Relaxed structures: TiCo3

In TiCo3, every Ti atom was replaced by Nb or Ta. Each began in the structure of TiCo3, and the atoms and the lattice relaxed within its symmetry.

TiCo3 (Pm-3m), relaxed in PBEsol (VASP):
{"group": "Pm-3m", "cell": {"a": 3.522}, "sites": [["Co", "3c", 0, 0.5, 0.5], ["Ti", "1a", 0, 0, 0]]}
